Crystal record: Cu2Au2TeSe (Amm2)

Cu2Au2TeSe was built from Ag2Au2SSe (Cm; itself made from AgCuS by substitution) by replacing S by Te, then replacing Ag by Cu.

Method
We optimised the atoms and lattice with plane-wave PBE in VASP, keeping the symmetry.

Computing times, on virtual CPUs of a shared server
Method | k-points | One run
PBE (VASP) | 9×9×5 | 4.4 min on 1 CPU
One run is the wall time to compute the 6-atom cell from scratch, at fixed geometry with those k-points, plus any analysis of its bands, orbitals and charges, which differs between methods.

The cell's proportions changed by 24% as it relaxed. The density of states is a broadened average over interpolated bands, and can be 20% or more from the value at the Fermi level itself.

Structure
data_Cu2Au2TeSe
_symmetry_space_group_name_H-M 'Amm2'
_symmetry_Int_Tables_number 38
_cell_length_a 6.817
_cell_length_b 4.522
_cell_length_c 8.818
_cell_angle_alpha 90
_cell_angle_beta 90
_cell_angle_gamma 90
loop_
_atom_site_label
_atom_site_fract_x
_atom_site_fract_y
_atom_site_fract_z
Te1 0 0 0.8017
Se1 0.5 0 0.186
Cu1 0.2678 0 0.9937
Au1 0.5 0 0.5388
Au2 0 0 0.4862

Properties
Property | PBE
Formation energy (eV/atom) | 0.033
Volume per atom (Å³) | 22.65
Density of states at E_F (states/eV per atom) | 0.10

It has no band gap in PBE. Local-orbital vdW-DF in the program SIESTA has no result, as its relaxation didn't settle in 14 steps. The machine-learned potential PET-OMAD-S has no result, as it relaxes the crystal to another structure.

Stability
In PBE it is unstable against its elements.